Relaxed structures: ZnP2O4H4

One point defect at a time was put into ZnP2O4H4: H vacancy (site 1 of 2); Zn vacancy; P interstitial. The perfect cell has 44 atoms. Its lattice was held, and the atoms relaxed.

ZnP2O4H4 (Pmma), relaxed in r2SCAN+D3(BJ):
{"group": "Pmma", "cell": {"a": 6.388, "b": 5.355, "c": 7.228}, "sites": [["H", "4j", 0.0744, 0.5, 0.2632], ["H", "4k", 0.25, 0.2071, 0.5], ["O", "4i", 0.0467, 0, 0.727], ["O", "4k", 0.25, 0.2611, 0.0327], ["P", "2e", 0.25, 0, 0.6195], ["P", "2f", 0.25, 0.5, 0.1464], ["Zn", "2a", 0, 0, 0]]}

ZnP2O4H4 (Pmma), relaxed in rVV10:
{"group": "Pmma", "cell": {"a": 6.534, "b": 5.42, "c": 7.256}, "sites": [["H", "4j", 0.0767, 0.5, 0.2669], ["H", "4k", 0.25, 0.2067, 0.4966], ["O", "4i", 0.048, 0, 0.7243], ["O", "4k", 0.25, 0.2609, 0.0349], ["P", "2e", 0.25, 0, 0.6164], ["P", "2f", 0.25, 0.5, 0.1496], ["Zn", "2a", 0, 0, 0]]}

ZnP2O4H4 (Pmma), relaxed in r2SCAN+D3(BJ)-ATM:
{"group": "Pmma", "cell": {"a": 6.393, "b": 5.361, "c": 7.263}, "sites": [["H", "4j", 0.0746, 0.5, 0.2618], ["H", "4k", 0.25, 0.2067, 0.5021], ["O", "4i", 0.0468, 0, 0.7282], ["O", "4k", 0.25, 0.2612, 0.0325], ["P", "2e", 0.25, 0, 0.6213], ["P", "2f", 0.25, 0.5, 0.1455], ["Zn", "2a", 0, 0, 0]]}

A neutral H vacancy (site 1 of 2) in ZnP2O4H4 (Pmma), 44-atom cell, spin-polarized, relaxed in r2SCAN+D3(BJ):
43
Lattice="-6.3877 5.3552 0 6.3877 5.3552 0 0 5.3552 -7.228" pbc="T T T"
Zn -3.203 10.704 -7.222
Zn 3.185 10.717 -7.222
O -1.602 6.755 -6.99
O -1.602 9.311 -6.99
O 4.789 9.315 -6.981
O -1.599 12.106 -6.981
P -1.604 8.033 -6.167
P -1.549 13.388 -6.156
H -0.336 13.388 -5.417
O 0.293 5.358 -5.256
H -2.727 8.033 -5.326
H -0.483 8.033 -5.321
O -3.498 10.689 -5.254
O 0.293 10.708 -5.256
O 2.89 10.732 -5.254
P 1.592 5.357 -4.477
P 1.592 10.708 -4.477
H -1.614 4.252 -3.618
H 1.58 4.258 -3.601
H -1.606 6.471 -3.605
H 1.6 6.476 -3.626
H -1.606 9.594 -3.605
H 1.6 9.59 -3.626
H -1.614 11.814 -3.618
H 1.58 11.808 -3.601
P -1.608 5.357 -2.748
P -1.608 10.709 -2.748
O -2.904 5.358 -1.966
O -0.309 5.354 -1.97
O 3.484 5.352 -1.966
O -0.309 10.711 -1.97
H 0.507 2.678 -1.921
H -3.638 8.033 -1.878
H 0.465 8.033 -1.909
H 2.707 8.033 -1.909
P 1.613 2.678 -1.056
P 1.586 8.033 -1.064
O 1.595 3.957 -0.235
O -4.792 6.753 -0.235
O 1.585 6.753 -0.243
O 1.585 9.312 -0.243
Zn 0.003 0.021 -0.002
Zn 0.003 5.334 -0.002

A neutral H vacancy (site 1 of 2) in ZnP2O4H4 (Pmma), 44-atom cell, spin-polarized, relaxed in rVV10:
43
Lattice="-6.5336 5.4198 0 6.5336 5.4198 0 0 5.4198 -7.2558" pbc="T T T"
Zn -3.275 10.832 -7.247
Zn 3.258 10.847 -7.247
O -1.637 6.835 -7.001
O -1.637 9.424 -7.001
O 4.896 9.429 -6.985
O -1.637 12.25 -6.985
P -1.64 8.13 -6.166
P -1.578 13.549 -6.145
H -0.322 13.549 -5.446
O 0.308 5.416 -5.256
H -2.775 8.13 -5.32
H -0.509 8.13 -5.314
O -3.587 10.798 -5.253
O 0.308 10.843 -5.256
O 2.946 10.881 -5.253
P 1.627 5.421 -4.471
P 1.627 10.838 -4.471
H -1.655 4.304 -3.657
H -1.655 11.955 -3.657
H 1.611 4.324 -3.575
H -1.643 6.547 -3.642
H 1.641 6.563 -3.631
H -1.643 9.713 -3.642
H 1.641 9.696 -3.631
H 1.611 11.935 -3.575
P -1.647 5.42 -2.78
P -1.647 10.839 -2.78
H 0.538 2.71 -1.952
O -2.964 5.424 -1.991
O -0.326 5.417 -1.996
O 3.57 5.416 -1.991
O -0.326 10.842 -1.996
H -3.731 8.13 -1.901
H 0.487 8.13 -1.947
H 2.751 8.13 -1.947
P 1.652 2.71 -1.077
P 1.62 8.13 -1.096
O 1.619 6.833 -0.265
O 1.619 9.426 -0.265
O 1.632 4.006 -0.246
O -4.901 6.833 -0.246
Zn 0.003 0.023 -0.002
Zn 0.003 5.397 -0.002

A neutral H vacancy (site 1 of 2) in ZnP2O4H4 (Pmma), 44-atom cell, spin-polarized, relaxed in r2SCAN+D3(BJ)-ATM:
43
Lattice="-6.3934 5.3613 0 6.3934 5.3613 0 0 5.3613 -7.2631" pbc="T T T"
Zn -3.206 10.716 -7.258
Zn 3.188 10.729 -7.258
O -1.604 6.763 -7.026
O -1.604 9.321 -7.026
O 4.794 9.326 -7.017
O -1.6 12.12 -7.017
P -1.606 8.042 -6.204
P -1.552 13.403 -6.193
H -0.341 13.403 -5.45
H -2.73 8.042 -5.363
H -0.486 8.042 -5.357
O 0.295 5.365 -5.291
O -3.501 10.701 -5.289
O 0.295 10.719 -5.291
O 2.892 10.745 -5.289
P 1.593 5.363 -4.513
P 1.593 10.721 -4.513
H 1.602 6.48 -3.658
H 1.602 9.604 -3.658
H -1.615 4.26 -3.62
H 1.582 4.263 -3.636
H -1.607 6.479 -3.607
H -1.607 9.605 -3.607
H -1.615 11.824 -3.62
H 1.582 11.821 -3.636
P -1.609 5.364 -2.748
P -1.609 10.72 -2.748
O -2.906 5.365 -1.967
O -0.31 5.361 -1.971
O 3.487 5.357 -1.967
O -0.31 10.722 -1.971
H 0.507 2.681 -1.92
H -3.643 8.042 -1.878
H 0.468 8.042 -1.909
H 2.711 8.042 -1.907
P 1.613 2.681 -1.055
P 1.589 8.042 -1.064
O 1.596 3.961 -0.236
O -4.797 6.762 -0.236
O 1.587 6.762 -0.243
O 1.587 9.322 -0.243
Zn 0.003 0.021 -0.002
Zn 0.003 5.34 -0.002

A neutral Zn vacancy in ZnP2O4H4 (Pmma), 44-atom cell, spin-polarized, relaxed in r2SCAN+D3(BJ):
{"group": "C2/m", "cell": {"a": 12.775, "b": 10.71, "c": 9.646, "beta": 131.47}, "sites": [["H", "8j", 0.1173, 0.1035, 0.4991], ["H", "8j", 0.1299, 0.2817, 0.206], ["H", "8j", 0.1434, 0.3959, 0.5224], ["H", "8j", 0.1664, 0.2425, 0.7242], ["O", "4i", 0.0729, 0.5, 0.6976], ["O", "4i", 0.0973, 0, 0.7332], ["O", "4i", 0.1115, 0, 0.2774], ["O", "4i", 0.1383, 0.5, 0.3063], ["O", "8j", 0.1455, 0.1234, 0.049], ["O", "8j", 0.1456, 0.3546, 0.9869], ["P", "4i", 0.0584, 0, 0.3786], ["P", "4i", 0.0801, 0.5, 0.402], ["P", "8j", 0.1881, 0.2558, 0.1259], ["Zn", "2a", 0, 0, 0], ["Zn", "4i", 0.2412, 0.5, 0.9831]]}

A neutral Zn vacancy in ZnP2O4H4 (Pmma), 44-atom cell, spin-polarized, relaxed in rVV10:
{"group": "C2/m", "cell": {"a": 13.067, "b": 10.84, "c": 9.764, "beta": 132.0}, "sites": [["H", "8j", 0.1171, 0.1034, 0.5006], ["H", "8j", 0.1264, 0.2858, 0.201], ["H", "8j", 0.1437, 0.3961, 0.5266], ["H", "8j", 0.1683, 0.238, 0.7193], ["O", "4i", 0.0703, 0.5, 0.6944], ["O", "4i", 0.0971, 0, 0.733], ["O", "4i", 0.11, 0, 0.2779], ["O", "4i", 0.138, 0.5, 0.3079], ["O", "8j", 0.1447, 0.3535, 0.9835], ["O", "8j", 0.1481, 0.1235, 0.0548], ["P", "4i", 0.0585, 0, 0.3802], ["P", "4i", 0.083, 0.5, 0.406], ["P", "8j", 0.1873, 0.2576, 0.1269], ["Zn", "2a", 0, 0, 0], ["Zn", "4i", 0.2395, 0.5, 0.9795]]}

A neutral Zn vacancy in ZnP2O4H4 (Pmma), 44-atom cell, spin-polarized, relaxed in r2SCAN+D3(BJ)-ATM:
{"group": "C2/m", "cell": {"a": 12.787, "b": 10.723, "c": 9.676, "beta": 131.36}, "sites": [["H", "8j", 0.116, 0.1033, 0.497], ["H", "8j", 0.1288, 0.2819, 0.2039], ["H", "8j", 0.1427, 0.396, 0.5215], ["H", "8j", 0.1673, 0.2425, 0.7254], ["O", "4i", 0.0731, 0.5, 0.698], ["O", "4i", 0.098, 0, 0.7347], ["O", "4i", 0.1109, 0, 0.2765], ["O", "4i", 0.1385, 0.5, 0.3068], ["O", "8j", 0.1454, 0.1234, 0.0488], ["O", "8j", 0.1458, 0.3542, 0.9865], ["P", "4i", 0.0574, 0, 0.3767], ["P", "4i", 0.0798, 0.5, 0.4016], ["P", "8j", 0.1877, 0.2558, 0.1249], ["Zn", "2a", 0, 0, 0], ["Zn", "4i", 0.2411, 0.5, 0.9827]]}

A neutral P interstitial in ZnP2O4H4 (Pmma), 44-atom cell, spin-polarized, relaxed in r2SCAN+D3(BJ):
45
Lattice="-6.3877 5.3552 0 6.3877 5.3552 0 0 5.3552 -7.228" pbc="T T T"
Zn 0.018 10.663 -7.206
O -1.593 6.689 -7.058
O -1.617 14.581 -7.138
O -1.592 9.251 -7.007
O -1.582 12.04 -6.942
P -1.599 7.954 -6.214
P -1.835 13.369 -6.227
H 3.208 8.01 -5.83
H -2.729 7.936 -5.379
H -0.488 7.937 -5.356
O 0.305 5.366 -5.338
O 0.356 10.487 -5.258
O -3.496 10.641 -5.283
O 2.944 10.56 -5.335
H 0.475 13.294 -5.061
P 1.587 5.444 -4.534
P 1.674 10.512 -4.513
P 5.65 8.238 -4.382
H -1.579 5.685 -3.929
H -1.56 11.39 -3.893
H 1.6 6.677 -3.849
H 1.726 9.386 -3.671
H 1.669 11.599 -3.626
H 1.537 4.489 -3.512
H -1.643 9.221 -3.441
P -1.6 10.489 -2.821
P -1.592 5.912 -2.551
H -1.645 7.321 -2.438
O 3.493 5.346 -2.064
H -3.89 7.974 -2.1
O -0.297 10.604 -2.055
O -2.874 5.335 -1.983
O -0.281 5.437 -1.958
H 0.554 7.961 -1.935
H 2.797 7.971 -1.868
H 0.272 2.621 -1.838
P 1.481 2.626 -1.129
P 1.649 7.977 -1.061
O 1.584 3.92 -0.339
O -4.814 6.711 -0.298
O 1.61 9.273 -0.267
O 1.637 6.718 -0.206
Zn 3.197 5.304 -0.094
Zn -0.01 10.635 -0.084
Zn -3.199 5.278 -0.02

A neutral P interstitial in ZnP2O4H4 (Pmma), 44-atom cell, spin-polarized, relaxed in rVV10:
45
Lattice="-6.5336 5.4198 0 6.5336 5.4198 0 0 5.4198 -7.2558" pbc="T T T"
Zn 0.018 10.795 -7.24
O -1.658 14.751 -7.174
O -1.624 6.762 -7.051
O -1.626 9.357 -7.031
O -1.625 12.178 -6.947
P -1.629 8.053 -6.212
P -1.868 13.533 -6.231
H 3.31 8.115 -5.824
H -2.769 8.045 -5.368
H -0.505 8.048 -5.351
O 0.312 5.391 -5.327
O 0.376 10.576 -5.271
O -3.59 10.725 -5.284
O 3.005 10.678 -5.34
H 0.47 13.428 -5.039
P 1.624 5.512 -4.53
P 1.712 10.628 -4.516
P 5.782 8.348 -4.367
H -1.628 5.751 -3.974
H -1.578 11.488 -3.963
H 1.642 6.796 -3.914
H 1.77 9.502 -3.655
H 1.693 11.739 -3.639
H 1.575 4.607 -3.45
H -1.683 9.313 -3.406
P -1.628 10.623 -2.847
P -1.64 5.993 -2.586
H -1.7 7.416 -2.475
O 3.591 5.469 -2.096
H -3.993 8.035 -2.133
O -0.305 10.762 -2.079
O -2.94 5.404 -2.012
O -0.305 5.52 -1.99
H 0.574 8.047 -1.971
H 0.294 2.631 -1.864
H 2.84 8.06 -1.908
P 1.516 2.65 -1.151
P 1.683 8.073 -1.094
O 1.625 3.981 -0.386
O -4.926 6.803 -0.279
O 1.644 9.393 -0.3
O 1.673 6.805 -0.216
Zn 3.272 5.376 -0.1
Zn -0.011 10.76 -0.079
Zn -3.271 5.334 -0.02

A neutral P interstitial in ZnP2O4H4 (Pmma), 44-atom cell, spin-polarized, relaxed in r2SCAN+D3(BJ)-ATM:
45
Lattice="-6.3934 5.3613 0 6.3934 5.3613 0 0 5.3613 -7.2631" pbc="T T T"
Zn 0.017 10.675 -7.24
O -1.618 14.599 -7.17
O -1.596 6.699 -7.092
O -1.594 9.262 -7.037
O -1.585 12.056 -6.98
P -1.832 13.384 -6.262
P -1.601 7.964 -6.247
H 3.217 8.02 -5.859
O 0.304 5.374 -5.373
H -2.732 7.944 -5.412
H -0.491 7.945 -5.389
O 2.945 10.576 -5.368
O 0.356 10.505 -5.29
O -3.501 10.657 -5.317
H 0.484 13.309 -5.109
P 1.587 5.454 -4.569
P 1.676 10.527 -4.547
P 5.668 8.24 -4.42
H -1.58 5.674 -3.929
H 1.599 6.689 -3.885
H -1.566 11.401 -3.895
H 1.727 9.4 -3.706
H 1.673 11.612 -3.656
H 1.536 4.503 -3.544
H -1.644 9.233 -3.441
P -1.603 10.501 -2.821
P -1.594 5.909 -2.552
H -1.644 7.319 -2.449
O 3.495 5.35 -2.063
H -3.894 7.985 -2.098
O -0.3 10.619 -2.056
O -2.877 5.339 -1.982
O -0.284 5.435 -1.957
H 0.558 7.97 -1.937
H 2.8 7.981 -1.865
H 0.274 2.626 -1.838
P 1.483 2.63 -1.128
P 1.651 7.986 -1.061
O 1.585 3.923 -0.335
O -4.819 6.719 -0.299
O 1.61 9.283 -0.266
O 1.637 6.726 -0.208
Zn 3.199 5.31 -0.093
Zn -0.011 10.649 -0.085
Zn -3.203 5.286 -0.02
